Relaxed structures: ScInAl2O6

One point defect at a time was put into ScInAl2O6: In vacancy; F interstitial. The perfect cell has 40 atoms. Its lattice was held, and the atoms relaxed.

A neutral F interstitial in ScInAl2O6 (R3), 40-atom cell, spin-polarized, relaxed in PBEsol (GPAW):
{"group": "R3", "cell": {"a": 10.228, "c": 13.289}, "sites": [["Al", "3a", 0, 0, 0.3476], ["Al", "3a", 0, 0, 0.8353], ["Al", "9b", 0.0037, 0.5136, 0.3493], ["Al", "9b", 0.0065, 0.5, 0.8504], ["F", "3a", 0, 0, 0.1932], ["In", "3a", 0, 0, 0.6205], ["In", "9b", 0.1633, 0.339, 0.9417], ["O", "9b", 0.0045, 0.8503, 0.75], ["O", "9b", 0.0096, 0.6967, 0.5771], ["O", "9b", 0.0193, 0.2082, 0.5878], ["O", "9b", 0.0238, 0.8094, 0.0781], ["O", "9b", 0.0568, 0.361, 0.7811], ["O", "9b", 0.0592, 0.2072, 0.2983], ["O", "9b", 0.1635, 0.0336, 0.9276], ["O", "9b", 0.1707, 0.1204, 0.4333], ["Sc", "3a", 0, 0, 0.0482], ["Sc", "9b", 0.021, 0.5046, 0.1217]]}
